Computed properties of HgSn2ZnO4 (P4/nmm)

HgSn2ZnO4 was built from CdSn2ZnO4 (P4/nmm; itself made from SnO by substitution) by replacing Cd by Hg.

Method
Structure relaxed by PBE+D3(BJ) in our DFT code. Relaxed separately: r2SCAN+D3(BJ) (our DFT code).

Computing times, on virtual CPUs of a shared Intel Xeon (Granite Rapids) server
Method | k-points | One run
PBE+D3(BJ) (our DFT code) | 7×7×2 | 95 s on 1 CPU
r2SCAN+D3(BJ) (our DFT code) | 7×7×2 | 58 s on 1 CPU
HSE06 (VASP) | 4×4×1 | not given
One run is the wall time to compute the 16-atom cell from scratch, at fixed geometry with those k-points, plus any analysis of its bands, orbitals and charges, which differs between methods.

A machine-learned potential finds that this structure, once disturbed, distorts and gains at least 124 meV per atom. The density of states is a broadened average over interpolated bands, and can be 20% or more from the value at the Fermi level itself.

Properties
Formation energy (eV/atom): PBE+D3(BJ) gives −0.929, r2SCAN+D3(BJ) gives −1.022
Volume per atom (Å³): PBE+D3(BJ) gives 15.58, r2SCAN+D3(BJ) gives 15.09
Density of states within 0.4 eV of E_F (states/eV per atom): PBE+D3(BJ) gives 0.21, r2SCAN+D3(BJ) gives 0.19

It has no band gap in PBE+D3(BJ), and the states at the Fermi level are mainly O p and Sn s.

Structure
The crystal is tetragonal (P4/nmm). Its primitive cell in POSCAR format:
HgSn2ZnO4
1.0
3.8659 0 0
0 3.8659 0
0 0 16.6772
O Zn Hg Sn
8 2 2 4
Direct
0.5 0.5 0.6299
0 0 0.6299
0.5 0.5 0.9066
0 0 0.9066
0.5 0.5 0.0934
0 0 0.0934
0.5 0.5 0.3701
0 0 0.3701
0 0.5 0.9402
0.5 0 0.0598
0 0.5 0.4501
0.5 0 0.5499
0 0.5 0.6885
0.5 0 0.8374
0 0.5 0.1626
0.5 0 0.3115